Computed properties of Zn4As (Pm-3m)

This crystal was built from Mn4N (Pm-3m) by replacing Mn by Zn, then replacing N by As.

VASP relaxed the cell in PBEsol, with PBE PAW potentials (Zn, As), a 520 eV cutoff, Gaussian smearing of 0.1 eV. That geometry also served for the hybrid HSE06 (VASP). A copy was also relaxed with the machine-learned potential PET-OMAD-S and r2SCAN (VASP).

Computing times, on virtual CPUs of a shared Intel Xeon server
Method | k-points | One run
PBEsol (VASP) | 10×10×10 | 64 s on 1 CPU
r2SCAN (VASP) | 10×10×10 | 5.1 min on 2 CPUs
HSE06 (VASP) | 8×8×8 | 8.8 min on 16 CPUs
PET-OMAD-S | n/a | under 1 s on 1 CPU
One run is the wall time to compute the 5-atom cell from scratch, at fixed geometry with those k-points, plus any analysis of its bands, orbitals and charges, which differs between methods. HSE06 (VASP) takes its exact exchange from every second k-point along each axis.

A machine-learned potential finds that this structure, once disturbed, distorts and gains at least 402 meV per atom. HSE06 tends to make a metal's bands too wide and its moments too large, so a GGA is often nearer to measurement. The density of states is a broadened average over interpolated bands, and can be 20% or more from the value at the Fermi level itself.

data_Zn4As
_symmetry_space_group_name_H-M 'Pm-3m'
_symmetry_Int_Tables_number 221
_cell_length_a 4.813
_cell_length_b 4.813
_cell_length_c 4.813
_cell_angle_alpha 90
_cell_angle_beta 90
_cell_angle_gamma 90
loop_
_atom_site_label
_atom_site_fract_x
_atom_site_fract_y
_atom_site_fract_z
As1 0.5 0.5 0.5
Zn1 0 0 0
Zn2 0 0.5 0.5

At 0 K, PBEsol finds almost no stiffness against one strain. In PBEsol it is unstable against its elements.

Property | PBEsol | HSE06 | PET-OMAD-S | r2SCAN
Formation energy (eV/atom) | 0.565 | n/a | 0.563 | 0.554
Volume per atom (Å³) | 22.30 | n/a | 22.04 | 22.79
Density of states at E_F (states/eV per atom) | 0.36 | 0.26 | n/a | 0.36

It has no band gap in PBEsol, and the states at the Fermi level are mainly Zn p and Zn s. It has none in HSE06 either. VdW-DF2 in the program VASP disagrees on the volume per atom, giving 32.62 Å³.